Relaxed structures: Pt3S2Se2Te2

In Pt3S2Se2Te2, every Pt atom was replaced by Ti, Ge, Zr or Sn. Each began in the structure of Pt3S2Se2Te2, and the atoms and the lattice relaxed within its symmetry.

Pt3S2Se2Te2 (P3m1), relaxed in r2SCAN+D3(BJ) (VASP):
{"group": "P3m1", "cell": {"a": 3.787, "c": 15.273}, "sites": [["Pt", "1b", "1/3", "2/3", 0.3471], ["Pt", "1b", "1/3", "2/3", 0.6584], ["Pt", "1b", "1/3", "2/3", 0.9895], ["S", "1a", 0, 0, 0.5814], ["S", "1a", 0, 0, 0.9151], ["Se", "1c", "2/3", "1/3", 0.0718], ["Se", "1c", "2/3", "1/3", 0.4327], ["Te", "1a", 0, 0, 0.2524], ["Te", "1c", "2/3", "1/3", 0.7516]]}

Pt3S2Se2Te2 (P3m1), relaxed in rev-vdW-DF2 (VASP):
{"group": "P3m1", "cell": {"a": 3.829, "c": 14.844}, "sites": [["Pt", "1b", "1/3", "2/3", 0.3443], ["Pt", "1b", "1/3", "2/3", 0.6595], ["Pt", "1b", "1/3", "2/3", 0.9907], ["S", "1a", 0, 0, 0.5806], ["S", "1a", 0, 0, 0.914], ["Se", "1c", "2/3", "1/3", 0.0756], ["Se", "1c", "2/3", "1/3", 0.4327], ["Te", "1a", 0, 0, 0.2468], ["Te", "1c", "2/3", "1/3", 0.7558]]}

Ti3S2Se2Te2 (P3m1), relaxed in r2SCAN+D3(BJ) (VASP):
{"group": "P3m1", "cell": {"a": 3.56, "c": 18.609}, "sites": [["S", "1a", 0, 0, 0.5853], ["S", "1a", 0, 0, 0.9214], ["Se", "1c", "2/3", "1/3", 0.075], ["Se", "1c", "2/3", "1/3", 0.4262], ["Te", "1a", 0, 0, 0.2486], ["Te", "1c", "2/3", "1/3", 0.7521], ["Ti", "1b", "1/3", "2/3", 0.3485], ["Ti", "1b", "1/3", "2/3", 0.6514], ["Ti", "1b", "1/3", "2/3", 0.9916]]}

Ti3S2Se2Te2 (P3m1), relaxed in rev-vdW-DF2 (VASP):
{"group": "P3m1", "cell": {"a": 3.541, "c": 18.584}, "sites": [["S", "1a", 0, 0, 0.5842], ["S", "1a", 0, 0, 0.9198], ["Se", "1c", "2/3", "1/3", 0.0764], ["Se", "1c", "2/3", "1/3", 0.4277], ["Te", "1a", 0, 0, 0.2468], ["Te", "1c", "2/3", "1/3", 0.7541], ["Ti", "1b", "1/3", "2/3", 0.3482], ["Ti", "1b", "1/3", "2/3", 0.6515], ["Ti", "1b", "1/3", "2/3", 0.9912]]}

Ge3S2Se2Te2 (P3m1), relaxed in r2SCAN+D3(BJ) (VASP):
{"group": "P3m1", "cell": {"a": 3.521, "c": 19.354}, "sites": [["Ge", "1b", "1/3", "2/3", 0.351], ["Ge", "1b", "1/3", "2/3", 0.6489], ["Ge", "1b", "1/3", "2/3", 0.9947], ["S", "1a", 0, 0, 0.5808], ["S", "1a", 0, 0, 0.924], ["Se", "1c", "2/3", "1/3", 0.0727], ["Se", "1c", "2/3", "1/3", 0.4266], ["Te", "1a", 0, 0, 0.2396], ["Te", "1c", "2/3", "1/3", 0.7616]]}

Ge3S2Se2Te2 (P3m1), relaxed in rev-vdW-DF2 (VASP):
{"group": "P3m1", "cell": {"a": 3.542, "c": 19.253}, "sites": [["Ge", "1b", "1/3", "2/3", 0.3509], ["Ge", "1b", "1/3", "2/3", 0.6486], ["Ge", "1b", "1/3", "2/3", 0.9948], ["S", "1a", 0, 0, 0.5789], ["S", "1a", 0, 0, 0.9221], ["Se", "1c", "2/3", "1/3", 0.0752], ["Se", "1c", "2/3", "1/3", 0.4283], ["Te", "1a", 0, 0, 0.2335], ["Te", "1c", "2/3", "1/3", 0.7677]]}

Zr3S2Se2Te2 (P3m1), relaxed in r2SCAN+D3(BJ) (VASP):
{"group": "P3m1", "cell": {"a": 3.804, "c": 18.898}, "sites": [["S", "1a", 0, 0, 0.5845], ["S", "1a", 0, 0, 0.9217], ["Se", "1c", "2/3", "1/3", 0.0774], ["Se", "1c", "2/3", "1/3", 0.4252], ["Te", "1a", 0, 0, 0.245], ["Te", "1c", "2/3", "1/3", 0.7543], ["Zr", "1b", "1/3", "2/3", 0.3452], ["Zr", "1b", "1/3", "2/3", 0.6531], ["Zr", "1b", "1/3", "2/3", 0.9935]]}

Sn3S2Se2Te2 (P3m1), held on the lattice of Pt3S2Se2Te2, relaxed in r2SCAN+D3(BJ) (VASP):
{"group": "P3m1", "cell": {"a": 3.787, "c": 15.272}, "sites": [["S", "1a", 0, 0, 0.5659], ["S", "1a", 0, 0, 0.903], ["Se", "1c", "2/3", "1/3", 0.0908], ["Se", "1c", "2/3", "1/3", 0.4456], ["Sn", "1b", "1/3", "2/3", 0.3475], ["Sn", "1b", "1/3", "2/3", 0.6546], ["Sn", "1b", "1/3", "2/3", 0.9919], ["Te", "1a", 0, 0, 0.2326], ["Te", "1c", "2/3", "1/3", 0.7682]]}

Sn3S2Se2Te2 (P3m1), held on the lattice of Pt3S2Se2Te2, relaxed in rev-vdW-DF2 (VASP):
{"group": "P3m1", "cell": {"a": 3.829, "c": 14.845}, "sites": [["S", "1a", 0, 0, 0.5621], ["S", "1a", 0, 0, 0.8984], ["Se", "1c", "2/3", "1/3", 0.0944], ["Se", "1c", "2/3", "1/3", 0.4503], ["Sn", "1b", "1/3", "2/3", 0.3488], ["Sn", "1b", "1/3", "2/3", 0.654], ["Sn", "1b", "1/3", "2/3", 0.991], ["Te", "1a", 0, 0, 0.23], ["Te", "1c", "2/3", "1/3", 0.7712]]}
